Crystal record: LiAgAl2TeSe3 (Cm)

LiAgAl2TeSe3 was built from LiAgAl2Se4 (I-42m) by replacing 25% of the Se by Te in an ordered pattern.

Method
Our DFT code relaxed the cell in HSE06, with our DFT code's soft PAW datasets, plane waves to 420 eV, Gaussian smearing of 0.02 eV. A copy was also relaxed with r2SCAN (our DFT code) and the machine-learned potential PET-OMat-S.

Computing times, on virtual CPUs of a shared AMD EPYC server
Method | k-points | One run
HSE06 (our DFT code) | 5×5×5 | 1.7 min on 4 CPUs
r2SCAN (our DFT code) | 5×5×5 | 92 s on 1 CPU
PET-OMat-S | n/a | under 1 s on 1 CPU
One run is the wall time to compute the 8-atom cell from scratch, at fixed geometry with those k-points, plus any analysis of its bands, orbitals and charges, which differs between methods.

Spin-orbit coupling is left out of the properties listed below, though the crystal holds Te.

Structure
The crystal is monoclinic (Cm). Its primitive cell in JSON:
{"lattice_angstrom": [[-4.055, -0.0177, 3.9612], [-4.055, 0.0177, -3.9612], [0.0, -6.3089, 3.9887]], "species": ["Li", "Al", "Al", "Te", "Se", "Se", "Se", "Ag"], "fractional": [[0.9672, 0.0328, 0.0143], [0.2478, 0.2347, 0.4917], [0.7653, 0.7522, 0.4917], [0.3703, 0.6297, 0.7407], [0.1102, 0.3721, 0.2691], [0.9024, 0.0976, 0.7133], [0.6279, 0.8898, 0.2691], [0.5089, 0.4911, 0.0102]]}

Properties
Method | Band gap (eV) | Formation energy (eV/atom) | Volume per atom (Å³) | Bulk modulus (GPa)
HSE06 | 2.04 | −0.889 | 25.26 | n/a
r2SCAN | 1.63 | −0.880 | 25.20 | n/a
PET-OMat-S | n/a | −0.753 | 25.78 | 42

In HSE06 the gap is indirect. LDA in the program GPAW disagrees on the band gap, giving 0.96 eV. PBEsol in our DFT code disagrees on the band gap, giving 1.10 eV.

Stability
At 0 K, HSE06 finds no imaginary vibration at the zone centre. Its HSE06 energy of mixing from LiAgAl2Se4 and LiAgAl2Te4 in the I-42m structure is +10 meV/atom.